Relaxed structures: SiO2

In SiO2, every O atom was replaced by S or Se. Each began in the structure of SiO2, and the atoms and the lattice relaxed within its symmetry.

SiS2 (P42/mnm), unstable to distortion according to a learned potential, relaxed in PBEsol (VASP):
{"group": "P4_2/mnm", "cell": {"a": 5.559, "c": 3.329}, "sites": [["S", "4f", 0.1896, 0.8104, 0.5], ["Si", "2a", 0, 0, 0]]}

SiSe2 (P42/mnm), unstable to distortion according to a learned potential, relaxed in PBEsol (VASP):
{"group": "P4_2/mnm", "cell": {"a": 5.909, "c": 3.594}, "sites": [["Se", "4f", 0.1931, 0.8069, 0.5], ["Si", "2a", 0, 0, 0]]}
